Relaxed structures: Sc4GeAsTe2

One point defect at a time was put into Sc4GeAsTe2: Sc vacancy (next to 2 As, 1 Ge and 3 Te); Ge-on-Sc antisite (next to 1 As, 2 Ge and 3 Te); Ge vacancy. The perfect cell has 32 atoms. Its lattice was held, and the atoms relaxed.

A neutral Sc vacancy (next to 2 As, 1 Ge and 3 Te) in Sc4GeAsTe2 (P2/m), 32-atom cell, relaxed in r2SCAN:
31
Lattice="4.6276 0 6.6711 -6.9318 7.9999 0.0032 -6.9318 -7.9999 0.0032" pbc="T T T"
As -3.442 -2.026 0.013
As -3.442 2.026 0.013
Sc -5.781 -1.962 1.407
Sc -2.312 0 1.429
Sc -5.781 1.962 1.407
Sc -5.801 -6.006 1.485
Sc -9.199 -4.029 1.48
Sc -9.248 0 1.478
Sc -9.199 4.029 1.48
Sc -5.801 6.006 1.485
Te -4.622 -3.989 3.339
Te -1.149 -1.98 3.326
Te -11.555 0 3.321
Te -4.628 0 3.33
Te -1.149 1.98 3.326
Te -4.622 3.989 3.339
Te -8.069 -2.004 3.358
Te -8.069 2.004 3.358
Sc -3.482 -6.004 5.212
Sc -0.004 -3.941 5.231
Sc -3.425 -1.974 5.222
Sc -6.957 0 5.24
Sc -3.425 1.974 5.222
Sc -0.004 3.941 5.231
Sc -3.482 6.004 5.212
Ge -2.295 -3.996 6.667
As -5.78 -2.009 6.673
Ge -2.337 0 6.67
Ge 4.62 0 6.661
As -5.78 2.009 6.673
Ge -2.295 3.996 6.667

A neutral Sc vacancy (next to 2 As, 1 Ge and 3 Te) in Sc4GeAsTe2 (P2/m), 32-atom cell, relaxed in PBEsol:
31
Lattice="4.5664 0 6.5866 -6.8403 7.8941 0.0032 -6.8403 -7.8941 0.0032" pbc="T T T"
As -10.265 -1.987 0.008
As -10.265 1.987 0.008
Sc -5.7 -1.948 1.417
Sc -2.286 0 1.427
Sc -5.7 1.948 1.417
Sc -5.717 -5.927 1.475
Sc -9.09 -3.995 1.469
Sc -9.111 0 1.459
Sc -9.09 3.995 1.469
Sc -5.717 5.927 1.475
Te -4.561 -3.936 3.295
Te -7.969 -1.983 3.31
Te -1.121 -1.927 3.307
Te -4.569 0 3.293
Te 2.271 0 3.279
Te -1.121 1.927 3.307
Te -7.969 1.983 3.31
Te -4.561 3.936 3.295
Sc -3.437 -5.926 5.135
Sc -3.394 -1.96 5.139
Sc -3.394 1.96 5.139
Sc -3.437 5.926 5.135
Sc -0.001 -3.898 5.155
Sc -6.854 0 5.166
Sc -0.001 3.898 5.155
Ge -2.269 -3.947 6.586
As 1.148 -1.967 6.575
Ge -2.265 0 6.556
Ge 4.561 0 6.577
As 1.148 1.967 6.575
Ge -2.269 3.947 6.586

A neutral Ge-on-Sc antisite (next to 1 As, 2 Ge and 3 Te) in Sc4GeAsTe2 (P2/m), 32-atom cell, relaxed in r2SCAN:
32
Lattice="4.6276 0 6.6711 -6.9318 7.9999 0.0032 -6.9318 -7.9999 0.0032" pbc="T T T"
As -10.394 -2 0.021
As -3.463 -2 0.018
Ge -6.932 -0.006 0.01
As -10.389 2 0.023
As -3.46 2 0.026
Ge -6.932 4.006 0.01
Ge -5.889 -6 1.092
Sc -5.799 2 1.45
Sc -9.238 -4.003 1.476
Sc -5.779 -1.983 1.478
Sc -9.215 -0.009 1.473
Sc -2.306 0.003 1.472
Sc -9.215 4.009 1.473
Sc -5.779 5.983 1.478
Te -1.143 -1.998 3.348
Te -4.613 -3.985 3.372
Te -8.075 -2.002 3.351
Te -4.62 0.008 3.353
Te 2.319 -0.015 3.368
Te -8.075 2 3.356
Te -1.132 2 3.358
Te -4.62 3.992 3.353
Sc -3.464 -6 5.209
Sc -0.008 -4.001 5.244
Sc -3.453 -2.003 5.208
Sc -6.94 0.001 5.247
Sc 0.003 0.009 5.229
Sc -3.407 2 5.21
Sc 0.003 3.991 5.229
Sc -3.453 6.003 5.208
Ge -2.315 -3.975 6.674
Ge -2.315 7.975 6.674

A neutral Ge-on-Sc antisite (next to 1 As, 2 Ge and 3 Te) in Sc4GeAsTe2 (P2/m), 32-atom cell, relaxed in PBEsol:
32
Lattice="4.5664 0 6.5866 -6.8403 7.8941 0.0032 -6.8403 -7.8941 0.0032" pbc="T T T"
Ge -6.857 -3.91 0.007
As -10.257 -1.972 0.019
As -3.417 -1.975 0.016
Ge -6.841 -0.007 0.005
As -10.244 1.974 0.029
As -3.414 1.974 0.026
Ge -6.841 3.954 0.005
Ge -6.857 7.857 0.007
Ge -5.803 -5.921 1.106
Sc -5.718 1.974 1.443
Sc -9.129 -3.946 1.469
Sc -5.695 -1.949 1.475
Sc -9.092 -0.013 1.467
Sc -2.289 -0.001 1.466
Sc -9.092 3.96 1.467
Sc -5.695 5.896 1.475
Te -4.565 -3.96 3.307
Te -7.968 -1.977 3.311
Te -1.127 -1.97 3.308
Te -4.562 0.011 3.314
Te 2.275 0.013 3.304
Te -7.969 1.974 3.316
Te -1.092 1.974 3.298
Te -4.562 3.936 3.314
Sc -3.418 -5.921 5.142
Sc -3.414 -1.976 5.128
Sc -3.364 1.974 5.131
Sc -3.414 5.923 5.128
Sc -0.006 -3.948 5.17
Sc -6.846 0.001 5.174
Sc 0.01 0.007 5.156
Sc 0.01 3.94 5.156

A neutral Ge vacancy in Sc4GeAsTe2 (P2/m), 32-atom cell, relaxed in r2SCAN:
{"group": "C2/m", "cell": {"a": 13.864, "b": 16.0, "c": 8.119, "beta": 124.72}, "sites": [["As", "8j", 0.2493, 0.1247, 0.0001], ["Ge", "2b", 0, 0.5, 0], ["Ge", "4g", 0, 0.2492, 0], ["Sc", "4i", 0.2361, 0.5, 0.2128], ["Sc", "4i", 0.2463, 0, 0.2211], ["Sc", "8j", 0.0095, 0.3756, 0.7842], ["Sc", "8j", 0.0119, 0.1299, 0.7799], ["Sc", "8j", 0.2361, 0.2501, 0.2145], ["Te", "2c", 0, 0, 0.5], ["Te", "2d", 0, 0.5, 0.5], ["Te", "4h", 0, 0.2507, 0.5], ["Te", "8j", 0.2472, 0.1237, 0.4951]]}

A neutral Ge vacancy in Sc4GeAsTe2 (P2/m), 32-atom cell, relaxed in PBEsol:
{"group": "C2/m", "cell": {"a": 13.681, "b": 15.788, "c": 8.015, "beta": 124.71}, "sites": [["As", "8j", 0.2495, 0.1248, 0.0003], ["Ge", "2b", 0, 0.5, 0], ["Ge", "4g", 0, 0.2494, 0], ["Sc", "4i", 0.2372, 0.5, 0.2142], ["Sc", "4i", 0.2456, 0, 0.2215], ["Sc", "8j", 0.0091, 0.3755, 0.7817], ["Sc", "8j", 0.0114, 0.1289, 0.7798], ["Sc", "8j", 0.2372, 0.2499, 0.2164], ["Te", "2c", 0, 0, 0.5], ["Te", "2d", 0, 0.5, 0.5], ["Te", "4h", 0, 0.2501, 0.5], ["Te", "8j", 0.2477, 0.1239, 0.4962]]}
